Magnetic moments of Gd6WO12 (R-3)

The starting structure is Materials Project mp-753421.

Method
VASP relaxed the atoms and the lattice in PBE+U, with PBE PAW potentials (O, Gd, W_sv), a 520 eV cutoff, Gaussian smearing of 0.05 eV, U = 6.2 eV on W d, U = 6 eV on Gd f and 4×4×4 k-points along the computed cell's own vectors. The spins are collinear and spin–orbit coupling is left out, so no moment has an orbital part. An atom's moment is the part within a sphere round it, so the atoms' moments needn't add up to the cell's. In a test, a search of spin orders like the one below ended with antiparallel spins for three in four known antiferromagnets, and with parallel ones for seven in eight ferromagnets.

Computing times, on virtual CPUs of a shared Intel Xeon server
Method | k-points | Work | Runs | Total CPU time
PBE+U (VASP) | 4×4×4 | 1 cell of 19 atoms, relaxed | 5 | 21 h
A total includes any relaxation, mostly from another method's geometry, and further runs for band edges, spin states, other properties or references, whose cells and meshes can differ.

The PBE+U formation energy is against the pure elements, each relaxed by the same method but with no U on W. It includes the fitted corrections of Wang et al. (2021) that the Materials Project uses: −0.687 eV for each O and −4.438 eV for each W. In a test on known compounds, such values lay typically 0.05 eV per atom from measured enthalpies, and over 0.18 in one case of ten. It doesn't show whether the crystal is stable against other compounds.

Structure
The crystal is trigonal (R-3). Its 19-atom cell in extended XYZ format, in Å:
19
Lattice="5.0024 2.8881 3.1869 -5.0024 2.8881 3.1869 0 -5.7762 3.1869" pbc="T T T"
O -3.373 -3.206 5.309
O 1.09 -4.524 4.252
O -1.286 -1.652 3.835
O 0.788 -1.939 5.726
O -4.463 1.318 4.252
O -2.073 0.288 5.726
O 2.073 -0.288 3.835
O 4.463 -1.318 5.309
O -0.788 1.939 3.835
O 1.286 1.652 5.726
O -1.09 4.524 5.309
O 3.373 3.206 4.252
Gd -1.486 -1.836 6.159
Gd 0.847 -2.205 3.401
Gd -2.333 0.368 3.401
Gd 2.333 -0.368 6.159
Gd -0.847 2.205 6.159
Gd 1.486 1.836 3.401
W 0 0 0

Spin moments in μB, in the same order of atoms:
PBE+U: −0.01 0.01 0.00 0.00 0.01 0.00 0.00 −0.01 0.00 0.00 −0.01 0.01 6.84 −6.84 −6.84 6.84 6.84 −6.84 0.00

Results
Property | Method and value
Net spin moment of the 19-atom cell | PBE+U gives 0.00 μB
Formation energy | PBE+U gives −3.606 eV/atom
Volume | PBE+U gives 14.54 Å³ per atom

In PBE+U the state given has antiparallel spins that cancel, and a gap at the computed k-points. Its spins started with sizes of 7 μB on Gd. The crystal was first relaxed from a start with parallel spins, and two other patterns of signs were then tried at that geometry. The lower lay 2 meV per atom of Gd below the first state, so it was relaxed in its turn and is the one given. The first had parallel spins, with a net moment of 42.00 μB for this cell. So small a difference leaves the true order open. The relaxation kept the symmetry of the atoms and their starting spins. Any distortions of under 0.02 Å were then averaged out.